Relaxed structures: Nb2O5

Films of Nb2O5 with (010) faces were cut to different thicknesses. Each has the bulk's composition, and bare surfaces. The in-plane lattice was held at the bulk's, and all atoms relaxed.

The (010) surface of Nb2O5 (Pmmn), 6.5 Å film, relaxed in r2SCAN (VASP):
7
Lattice="3.97 0 0 0 3.821 0 0 0 17.8021" pbc="T T F"
O 3.949 0 6.602
O 1.952 1.911 6.715
Nb 3.736 1.911 7.019
O 3.814 1.911 8.901
Nb 3.736 1.911 10.783
O 1.952 1.911 11.087
O 3.949 0 11.2

The (010) surface of Nb2O5 (Pmmn), 6.5 Å film, relaxed in PBE (VASP):
7
Lattice="4.0096 0 0 0 3.8401 0 0 0 17.8021" pbc="T T F"
O 3.99 0 6.589
O 1.98 1.92 6.709
Nb 3.765 1.92 7.01
O 3.846 1.92 8.901
Nb 3.765 1.92 10.792
O 1.98 1.92 11.093
O 3.99 0 11.213

The (010) surface of Nb2O5 (Pmmn), 6.5 Å film, relaxed in PBEsol (SIESTA):
7
Lattice="3.9383 0 0 0 3.8295 0 0 0 17.8021" pbc="T T F"
O 3.909 0 6.612
O 1.915 1.915 6.703
Nb 3.733 1.915 7.018
O 3.789 1.915 8.901
Nb 3.733 1.915 10.784
O 1.915 1.915 11.099
O 3.909 0 11.19

The (010) surface of Nb2O5 (Pmmn), 13.0 Å film, relaxed in r2SCAN (VASP):
14
Lattice="3.97 0 0 0 3.821 0 0 0 24.3067" pbc="T T F"
O 0.129 0 6.642
O 2.098 1.911 6.704
Nb 3.877 1.911 7.036
O 3.933 1.911 8.92
O 1.927 1.911 10.836
Nb 3.706 1.911 10.809
O 3.948 0 11.318
O 0.022 1.911 12.989
Nb 0.264 0 13.498
O 2.043 0 13.471
O 0.037 0 15.387
Nb 0.093 0 17.271
O 1.872 0 17.603
O 3.841 1.911 17.665

The (010) surface of Nb2O5 (Pmmn), 13.0 Å film, relaxed in PBE (VASP):
14
Lattice="4.0096 0 0 0 3.8401 0 0 0 24.3067" pbc="T T F"
O 0.141 0 6.615
O 2.136 1.92 6.678
Nb 3.916 1.92 7.01
O 3.973 1.92 8.903
O 1.956 1.92 10.816
Nb 3.739 1.92 10.8
O 3.987 0 11.312
O 0.022 1.92 12.995
Nb 0.271 0 13.507
O 2.054 0 13.491
O 0.036 0 15.404
Nb 0.094 0 17.297
O 1.873 0 17.629
O 3.869 1.92 17.692

The (010) surface of Nb2O5 (Pmmn), 13.0 Å film, relaxed in PBEsol (SIESTA):
14
Lattice="3.9383 0 0 0 3.8295 0 0 0 24.3067" pbc="T T F"
O 0.126 0 6.664
O 2.065 1.915 6.689
Nb 3.874 1.915 7.039
O 3.908 1.915 8.924
O 1.9 1.915 10.845
Nb 3.703 1.915 10.817
O 3.919 0 11.323
O 0.019 1.915 12.984
Nb 0.236 0 13.489
O 2.039 0 13.462
O 0.031 0 15.383
Nb 0.065 0 17.268
O 1.873 0 17.618
O 3.813 1.915 17.643

The (010) surface of Nb2O5 (Pmmn), 19.5 Å film, relaxed in r2SCAN (VASP):
21
Lattice="3.97 0 0 0 3.821 0 0 0 30.8113" pbc="T T F"
O 0.077 0 6.66
O 2.046 1.911 6.729
Nb 3.827 1.911 7.056
O 3.884 1.911 8.939
Nb 3.658 1.911 10.828
O 1.878 1.911 10.857
O 3.901 0 11.332
O 3.946 1.911 13.012
Nb 0.22 0 13.514
O 2.001 0 13.481
O 0.005 0 15.406
Nb 0.22 0 17.297
O 2.001 0 17.331
O 3.946 1.911 17.799
O 3.901 0 19.479
O 1.878 1.911 19.954
Nb 3.658 1.911 19.984
O 3.884 1.911 21.872
Nb 3.827 1.911 23.756
O 2.046 1.911 24.083
O 0.077 0 24.151

The (010) surface of Nb2O5 (Pmmn), 19.5 Å film, relaxed in PBE (VASP):
21
Lattice="4.0096 0 0 0 3.8401 0 0 0 30.8113" pbc="T T F"
O 0.093 0 6.61
O 2.089 1.92 6.669
Nb 3.867 1.92 7.004
O 3.921 1.92 8.897
O 1.904 1.92 10.81
Nb 3.687 1.92 10.794
O 3.935 0 11.304
O 3.978 1.92 12.998
Nb 0.218 0 13.505
O 2.002 0 13.482
O 4.005 0 15.406
Nb 0.218 0 17.307
O 2.002 0 17.33
O 3.978 1.92 17.814
O 3.935 0 19.507
O 1.904 1.92 20.001
Nb 3.687 1.92 20.017
O 3.921 1.92 21.914
Nb 3.867 1.92 23.807
O 2.089 1.92 24.142
O 0.093 0 24.202

The (010) surface of Nb2O5 (Pmmn), 19.5 Å film, relaxed in PBEsol (SIESTA):
21
Lattice="3.9383 0 0 0 3.8295 0 0 0 30.8113" pbc="T T F"
O 0.067 0 6.689
O 2.006 1.915 6.717
Nb 3.815 1.915 7.065
O 3.851 1.915 8.95
Nb 3.646 1.915 10.843
O 1.844 1.915 10.872
O 3.87 0 11.342
O 3.918 1.915 13.014
Nb 0.205 0 13.51
O 2.007 0 13.474
O 0.012 0 15.406
Nb 0.205 0 17.302
O 2.007 0 17.337
O 3.918 1.915 17.798
O 3.87 0 19.469
O 1.844 1.915 19.939
Nb 3.646 1.915 19.969
O 3.851 1.915 21.861
Nb 3.815 1.915 23.746
O 0.067 0 24.122
O 2.006 1.915 24.094
